Relaxed structures: SiO2

In SiO2 at 9 GPa, every Si atom was replaced by Ge or W. Each began in the structure of SiO2, and the atoms and the lattice relaxed at 9 GPa within its symmetry.

GeO2 (P3221), at 9 GPa, relaxed in PBE (VASP):
{"group": "P3_221", "cell": {"a": 4.714, "c": 5.597}, "sites": [["Ge", "3a", 0, 0.4331, "1/3"], ["O", "6c", 0.0467, 0.675, 0.5873]]}

WO2 (P3221), at 9 GPa, relaxed in PBE (VASP):
{"group": "P3_221", "cell": {"a": 4.755, "c": 5.262}, "sites": [["O", "6c", 0.0196, 0.7158, 0.065], ["W", "3a", 0, 0.4434, "1/3"]]}
